Relaxed structures: Ti2Nb3CN4

One point defect at a time was put into Ti2Nb3CN4: C vacancy; Nb vacancy (site 2 of 2); C interstitial. The perfect cell has 40 atoms. Its lattice was held, and the atoms relaxed.

Ti2Nb3CN4 (P-6m2), relaxed in r2SCAN:
{"group": "P-6m2", "cell": {"a": 2.957, "c": 13.997}, "sites": [["C", "1b", 0, 0, 0.5], ["N", "2g", 0, 0, 0.102], ["N", "2g", 0, 0, 0.3037], ["Nb", "1c", "1/3", "2/3", 0], ["Nb", "2h", "1/3", "2/3", 0.2055], ["Ti", "2h", "1/3", "2/3", 0.4053]]}

A neutral C vacancy in Ti2Nb3CN4 (P-6m2), 40-atom cell, relaxed in r2SCAN:
{"group": "P-6m2", "cell": {"a": 5.915, "c": 13.997}, "sites": [["C", "3k", 0.1687, 0.3373, 0.5], ["N", "2i", "2/3", "1/3", 0.1019], ["N", "2i", "2/3", "1/3", 0.3086], ["N", "6n", 0.1644, 0.3288, 0.3027], ["N", "6n", 0.167, 0.334, 0.1019], ["Nb", "1c", "1/3", "2/3", 0], ["Nb", "2h", "1/3", "2/3", 0.2052], ["Nb", "3j", 0.3334, 0.1667, 0], ["Nb", "6n", 0.3341, 0.1671, 0.205], ["Ti", "2h", "1/3", "2/3", 0.4068], ["Ti", "6n", 0.3149, 0.1574, 0.4017]]}

A neutral C vacancy in Ti2Nb3CN4 (P-6m2), 40-atom cell, relaxed in PBEsol:
{"group": "P-6m2", "cell": {"a": 5.874, "c": 13.922}, "sites": [["C", "3k", 0.1675, 0.3349, 0.5], ["N", "2i", "2/3", "1/3", 0.1018], ["N", "2i", "2/3", "1/3", 0.3075], ["N", "6n", 0.1645, 0.329, 0.3026], ["N", "6n", 0.1669, 0.3339, 0.1018], ["Nb", "1c", "1/3", "2/3", 0], ["Nb", "2h", "1/3", "2/3", 0.205], ["Nb", "3j", 0.3334, 0.1667, 0], ["Nb", "6n", 0.3343, 0.1672, 0.205], ["Ti", "2h", "1/3", "2/3", 0.4058], ["Ti", "6n", 0.3184, 0.1592, 0.4018]]}

A neutral Nb vacancy (site 2 of 2) in Ti2Nb3CN4 (P-6m2), 40-atom cell, relaxed in r2SCAN:
{"group": "P3m1", "cell": {"a": 5.915, "c": 13.997}, "sites": [["C", "1b", "1/3", "2/3", 0.5033], ["C", "3d", 0.3388, 0.1694, 0.4986], ["N", "1b", "1/3", "2/3", 0.1056], ["N", "1b", "1/3", "2/3", 0.3008], ["N", "1b", "1/3", "2/3", 0.6979], ["N", "1b", "1/3", "2/3", 0.8987], ["N", "3d", 0.3311, 0.1656, 0.9007], ["N", "3d", 0.3348, 0.1674, 0.6968], ["N", "3d", 0.352, 0.176, 0.1012], ["N", "3d", 0.3532, 0.1766, 0.3053], ["Nb", "1a", 0, 0, 0.0108], ["Nb", "1a", 0, 0, 0.7956], ["Nb", "3d", 0.0001, 0.5001, 0.7963], ["Nb", "3d", 0.5015, 0.0029, 0.0015], ["Nb", "3d", 0.5067, 0.0133, 0.2058], ["Ti", "1a", 0, 0, 0.3712], ["Ti", "1a", 0, 0, 0.581], ["Ti", "3d", 0.0007, 0.5004, 0.4066], ["Ti", "3d", 0.5008, 0.0016, 0.597]]}

A neutral Nb vacancy (site 2 of 2) in Ti2Nb3CN4 (P-6m2), 40-atom cell, relaxed in PBEsol:
{"group": "P3m1", "cell": {"a": 5.874, "c": 13.922}, "sites": [["C", "1b", "1/3", "2/3", 0.5033], ["C", "3d", 0.3377, 0.1689, 0.4982], ["N", "1b", "1/3", "2/3", 0.1047], ["N", "1b", "1/3", "2/3", 0.3006], ["N", "1b", "1/3", "2/3", 0.6984], ["N", "1b", "1/3", "2/3", 0.8985], ["N", "3d", 0.3309, 0.1654, 0.9007], ["N", "3d", 0.3339, 0.167, 0.6975], ["N", "3d", 0.3518, 0.1759, 0.1007], ["N", "3d", 0.3549, 0.1775, 0.3052], ["Nb", "1a", 0, 0, 0.0104], ["Nb", "1a", 0, 0, 0.796], ["Nb", "3d", 0, 0.5, 0.7964], ["Nb", "3d", 0.5013, 0.0026, 0.0015], ["Nb", "3d", 0.5058, 0.0117, 0.2058], ["Ti", "1a", 0, 0, 0.3737], ["Ti", "1a", 0, 0, 0.5837], ["Ti", "3d", 0.0004, 0.5002, 0.4058], ["Ti", "3d", 0.5004, 0.0007, 0.597]]}

A neutral C interstitial in Ti2Nb3CN4 (P-6m2), 40-atom cell, relaxed in r2SCAN:
{"group": "P-6m2", "cell": {"a": 5.915, "c": 13.997}, "sites": [["C", "1b", 0, 0, 0.5], ["C", "1f", "2/3", "1/3", 0.5], ["C", "3k", 0.1554, 0.3108, 0.5], ["N", "2i", "2/3", "1/3", 0.1011], ["N", "2i", "2/3", "1/3", 0.3017], ["N", "6n", 0.1666, 0.3333, 0.1012], ["N", "6n", 0.1679, 0.3358, 0.3018], ["Nb", "1c", "1/3", "2/3", 0], ["Nb", "2h", "1/3", "2/3", 0.2038], ["Nb", "3j", 0.3334, 0.1667, 0], ["Nb", "6n", 0.3331, 0.1666, 0.2037], ["Ti", "2h", "1/3", "2/3", 0.4003], ["Ti", "6n", 0.3398, 0.1699, 0.4012]]}

A neutral C interstitial in Ti2Nb3CN4 (P-6m2), 40-atom cell, relaxed in PBEsol:
{"group": "P-6m2", "cell": {"a": 5.874, "c": 13.922}, "sites": [["C", "1b", 0, 0, 0.5], ["C", "1f", "2/3", "1/3", 0.5], ["C", "3k", 0.1559, 0.3118, 0.5], ["N", "2i", "2/3", "1/3", 0.101], ["N", "2i", "2/3", "1/3", 0.3012], ["N", "6n", 0.1666, 0.3333, 0.1011], ["N", "6n", 0.1678, 0.3357, 0.3014], ["Nb", "1c", "1/3", "2/3", 0], ["Nb", "2h", "1/3", "2/3", 0.2038], ["Nb", "3j", 0.3334, 0.1667, 0], ["Nb", "6n", 0.3332, 0.1666, 0.2036], ["Ti", "2h", "1/3", "2/3", 0.4005], ["Ti", "6n", 0.3398, 0.1699, 0.4008]]}
